Relaxed structures: Pb4Sn3S7

In Pb4Sn3S7, every S atom was replaced by Se or Te. Each began in the structure of Pb4Sn3S7, and the atoms and the lattice relaxed within its symmetry.

Pb4Sn3S7 (R3m), relaxed in r2SCAN (VASP):
{"group": "R3m", "cell": {"a": 4.177, "c": 71.605}, "sites": [["Pb", "3a", 0, 0, 0.287], ["Pb", "3a", 0, 0, 0.428], ["Pb", "3a", 0, 0, 0.5716], ["Pb", "3a", 0, 0, 0.8562], ["S", "3a", 0, 0, 0.0701], ["S", "3a", 0, 0, 0.2139], ["S", "3a", 0, 0, 0.3575], ["S", "3a", 0, 0, 0.4984], ["S", "3a", 0, 0, 0.6449], ["S", "3a", 0, 0, 0.7858], ["S", "3a", 0, 0, 0.9294], ["Sn", "3a", 0, 0, 0.0011], ["Sn", "3a", 0, 0, 0.1421], ["Sn", "3a", 0, 0, 0.7139]]}

Pb4Sn3Se7 (R3m), relaxed in r2SCAN (VASP):
{"group": "R3m", "cell": {"a": 4.32, "c": 74.169}, "sites": [["Pb", "3a", 0, 0, 0.1438], ["Pb", "3a", 0, 0, 0.4285], ["Pb", "3a", 0, 0, 0.5721], ["Pb", "3a", 0, 0, 0.7132], ["Se", "3a", 0, 0, 0.0706], ["Se", "3a", 0, 0, 0.2141], ["Se", "3a", 0, 0, 0.3551], ["Se", "3a", 0, 0, 0.5014], ["Se", "3a", 0, 0, 0.6424], ["Se", "3a", 0, 0, 0.786], ["Se", "3a", 0, 0, 0.9297], ["Sn", "3a", 0, 0, 0.2862], ["Sn", "3a", 0, 0, 0.8579], ["Sn", "3a", 0, 0, 0.9991]]}

Pb4Sn3Se7 (R3m), relaxed in PBEsol (VASP):
{"group": "R3m", "cell": {"a": 4.265, "c": 73.178}, "sites": [["Pb", "3a", 0, 0, 0.287], ["Pb", "3a", 0, 0, 0.428], ["Pb", "3a", 0, 0, 0.5716], ["Pb", "3a", 0, 0, 0.8562], ["Se", "3a", 0, 0, 0.0701], ["Se", "3a", 0, 0, 0.2139], ["Se", "3a", 0, 0, 0.3575], ["Se", "3a", 0, 0, 0.4983], ["Se", "3a", 0, 0, 0.6449], ["Se", "3a", 0, 0, 0.7858], ["Se", "3a", 0, 0, 0.9294], ["Sn", "3a", 0, 0, 0.0011], ["Sn", "3a", 0, 0, 0.1422], ["Sn", "3a", 0, 0, 0.7139]]}

Pb4Sn3Te7 (R3m), relaxed in PBEsol (VASP):
{"group": "R3m", "cell": {"a": 4.508, "c": 77.434}, "sites": [["Pb", "3a", 0, 0, 0.2869], ["Pb", "3a", 0, 0, 0.4281], ["Pb", "3a", 0, 0, 0.5716], ["Pb", "3a", 0, 0, 0.8563], ["Sn", "3a", 0, 0, 0.001], ["Sn", "3a", 0, 0, 0.1422], ["Sn", "3a", 0, 0, 0.7139], ["Te", "3a", 0, 0, 0.0702], ["Te", "3a", 0, 0, 0.2139], ["Te", "3a", 0, 0, 0.3575], ["Te", "3a", 0, 0, 0.4984], ["Te", "3a", 0, 0, 0.6448], ["Te", "3a", 0, 0, 0.7859], ["Te", "3a", 0, 0, 0.9293]]}

Pb4Sn3Se7 (R3m), held on the lattice of Pb4Sn3S7, relaxed in r2SCAN (VASP):
{"group": "R3m", "cell": {"a": 4.172, "c": 72.052}, "sites": [["Pb", "3a", 0, 0, 0.1439], ["Pb", "3a", 0, 0, 0.4284], ["Pb", "3a", 0, 0, 0.572], ["Pb", "3a", 0, 0, 0.7129], ["Se", "3a", 0, 0, 0.0706], ["Se", "3a", 0, 0, 0.2142], ["Se", "3a", 0, 0, 0.3549], ["Se", "3a", 0, 0, 0.5018], ["Se", "3a", 0, 0, 0.6424], ["Se", "3a", 0, 0, 0.7862], ["Se", "3a", 0, 0, 0.93], ["Sn", "3a", 0, 0, 0.2862], ["Sn", "3a", 0, 0, 0.8579], ["Sn", "3a", 0, 0, 0.9988]]}

Pb4Sn3Se7 (R3m), held on the lattice of Pb4Sn3S7, relaxed in PBEsol (VASP):
{"group": "R3m", "cell": {"a": 4.122, "c": 70.652}, "sites": [["Pb", "3a", 0, 0, 0.1439], ["Pb", "3a", 0, 0, 0.4284], ["Pb", "3a", 0, 0, 0.572], ["Pb", "3a", 0, 0, 0.7129], ["Se", "3a", 0, 0, 0.0705], ["Se", "3a", 0, 0, 0.2142], ["Se", "3a", 0, 0, 0.3548], ["Se", "3a", 0, 0, 0.5019], ["Se", "3a", 0, 0, 0.6424], ["Se", "3a", 0, 0, 0.7862], ["Se", "3a", 0, 0, 0.93], ["Sn", "3a", 0, 0, 0.2862], ["Sn", "3a", 0, 0, 0.8579], ["Sn", "3a", 0, 0, 0.9987]]}
